Relaxed structures: FeCoB

Films of FeCoB with (010) faces were cut to different thicknesses. Each has the bulk's composition, and bare surfaces. Indices refer to the conventional cell of the ordered crystal (Ima2). On the tetragonal axes of the simpler crystal in which Fe and Co aren't told apart, (010) is of the type {100}. The in-plane lattice was held at the bulk's, and all atoms relaxed.

FeCoB (Ima2), spin-polarized, relaxed in PBE (Quantum ESPRESSO):
{"group": "Ima2", "cell": {"a": 4.204, "b": 5.043, "c": 5.036}, "sites": [["B", "4a", 0, 0, 0.2478], ["Co", "4b", 0.25, 0.1661, 0.918], ["Fe", "4b", 0.25, 0.6631, 0.0842]]}

The (010) surface of FeCoB (Ima2), 5.0 Å film, spin-polarized, relaxed in PBE (Quantum ESPRESSO):
12
Lattice="5.0359 0 0 0 4.2036 0 0 0 17.184" pbc="T T F"
Fe 4.698 1.051 6.545
Co 2.718 3.153 6.673
B 1.29 0.125 7.463
B 1.29 1.977 7.463
Fe 4.641 3.153 8.018
Co 2.988 1.051 8.051
Co 0.47 1.051 9.133
Fe 2.123 3.153 9.165
B 3.808 0.125 9.721
B 3.808 1.977 9.721
Co 0.2 3.153 10.511
Fe 2.18 1.051 10.639

The (010) surface of FeCoB (Ima2), 7.6 Å film, spin-polarized, relaxed in PBE (Quantum ESPRESSO):
18
Lattice="5.0359 0 0 0 4.2036 0 0 0 19.7022" pbc="T T F"
Fe 4.652 1.051 6.566
Co 2.746 3.153 6.666
B 1.286 0.145 7.435
B 1.286 1.957 7.435
Fe 4.642 3.153 8.034
Co 2.991 1.051 8.144
Fe 2.107 3.153 9.037
Co 0.405 1.051 9.091
B 3.805 0 9.851
B 3.805 2.102 9.851
Co 0.405 3.153 10.612
Fe 2.107 1.051 10.665
Co 2.991 3.153 11.558
Fe 4.642 1.051 11.668
B 1.286 2.246 12.267
B 1.286 4.059 12.267
Co 2.746 1.051 13.037
Fe 4.652 3.153 13.136

The (010) surface of FeCoB (Ima2), 10.1 Å film, spin-polarized, relaxed in PBE (Quantum ESPRESSO):
24
Lattice="5.0359 0 0 0 4.2036 0 0 0 22.2204" pbc="T T F"
Fe 4.645 1.051 6.566
Co 2.741 3.153 6.661
B 1.282 0.147 7.425
B 1.282 1.955 7.425
Fe 4.64 3.153 8.028
Co 2.983 1.051 8.147
Fe 2.087 3.153 9.032
Co 0.403 1.051 9.089
B 3.805 2.14 9.83
B 3.805 4.166 9.83
Fe 2.116 1.051 10.672
Co 0.427 3.153 10.697
Fe 4.634 1.051 11.548
Co 2.945 3.153 11.524
B 1.287 2.14 12.391
B 1.287 4.166 12.391
Co 2.921 1.051 13.132
Fe 4.605 3.153 13.189
Co 0.465 1.051 14.073
Fe 2.123 3.153 14.193
B 3.8 0.147 14.795
B 3.8 1.955 14.795
Co 0.223 3.153 15.559
Fe 2.127 1.051 15.655
